Relaxed structures: Li2InSn

In Li2InSn at 2 GPa, every Sn atom was replaced by Mg, Cd, Hg or Bi. Each began in the structure of Li2InSn, and the atoms and the lattice relaxed at 2 GPa within its symmetry.

Li2InSn (Fm-3m), at 2 GPa, relaxed in LDA (GPAW):
{"group": "Fm-3m", "cell": {"a": 6.548}, "sites": [["In", "4b", 0, 0, 0.5], ["Li", "8c", 0.25, 0.25, 0.25], ["Sn", "4a", 0, 0, 0]]}

Li2InMg (Fm-3m), at 2 GPa, relaxed in PBEsol (VASP):
{"group": "Fm-3m", "cell": {"a": 6.509}, "sites": [["In", "4b", 0, 0, 0.5], ["Li", "8c", 0.25, 0.25, 0.25], ["Mg", "4a", 0, 0, 0]]}

Li2InMg (Fm-3m), at 2 GPa, relaxed in LDA (GPAW):
{"group": "Fm-3m", "cell": {"a": 6.417}, "sites": [["In", "4b", 0, 0, 0.5], ["Li", "8c", 0.25, 0.25, 0.25], ["Mg", "4a", 0, 0, 0]]}

Li2InMg (Fm-3m), at 2 GPa, relaxed in r2SCAN (VASP):
{"group": "Fm-3m", "cell": {"a": 6.532}, "sites": [["In", "4b", 0, 0, 0.5], ["Li", "8c", 0.25, 0.25, 0.25], ["Mg", "4a", 0, 0, 0]]}

Li2InCd (Fm-3m), at 2 GPa, relaxed in PBEsol (VASP):
{"group": "Fm-3m", "cell": {"a": 6.482}, "sites": [["Cd", "4a", 0, 0, 0], ["In", "4b", 0, 0, 0.5], ["Li", "8c", 0.25, 0.25, 0.25]]}

Li2InCd (Fm-3m), at 2 GPa, relaxed in LDA (GPAW):
{"group": "Fm-3m", "cell": {"a": 6.378}, "sites": [["Cd", "4a", 0, 0, 0], ["In", "4b", 0, 0, 0.5], ["Li", "8c", 0.25, 0.25, 0.25]]}

Li2InCd (Fm-3m), at 2 GPa, relaxed in r2SCAN (VASP):
{"group": "Fm-3m", "cell": {"a": 6.536}, "sites": [["Cd", "4a", 0, 0, 0], ["In", "4b", 0, 0, 0.5], ["Li", "8c", 0.25, 0.25, 0.25]]}

Li2InHg (Fm-3m), at 2 GPa, relaxed in PBEsol (VASP):
{"group": "Fm-3m", "cell": {"a": 6.479}, "sites": [["Hg", "4a", 0, 0, 0], ["In", "4b", 0, 0, 0.5], ["Li", "8c", 0.25, 0.25, 0.25]]}

Li2InHg (Fm-3m), at 2 GPa, relaxed in LDA (GPAW):
{"group": "Fm-3m", "cell": {"a": 6.394}, "sites": [["Hg", "4a", 0, 0, 0], ["In", "4b", 0, 0, 0.5], ["Li", "8c", 0.25, 0.25, 0.25]]}

Li2InHg (Fm-3m), at 2 GPa, relaxed in r2SCAN (VASP):
{"group": "Fm-3m", "cell": {"a": 6.535}, "sites": [["Hg", "4a", 0, 0, 0], ["In", "4b", 0, 0, 0.5], ["Li", "8c", 0.25, 0.25, 0.25]]}

Li2InBi (Fm-3m), at 2 GPa, relaxed in PBEsol (VASP):
{"group": "Fm-3m", "cell": {"a": 6.867}, "sites": [["Bi", "4a", 0, 0, 0], ["In", "4b", 0, 0, 0.5], ["Li", "8c", 0.25, 0.25, 0.25]]}

Li2InBi (Fm-3m), at 2 GPa, relaxed in LDA (GPAW):
{"group": "Fm-3m", "cell": {"a": 6.791}, "sites": [["Bi", "4a", 0, 0, 0], ["In", "4b", 0, 0, 0.5], ["Li", "8c", 0.25, 0.25, 0.25]]}

Li2InBi (Fm-3m), at 2 GPa, relaxed in r2SCAN (VASP):
{"group": "Fm-3m", "cell": {"a": 6.941}, "sites": [["Bi", "4a", 0, 0, 0], ["In", "4b", 0, 0, 0.5], ["Li", "8c", 0.25, 0.25, 0.25]]}
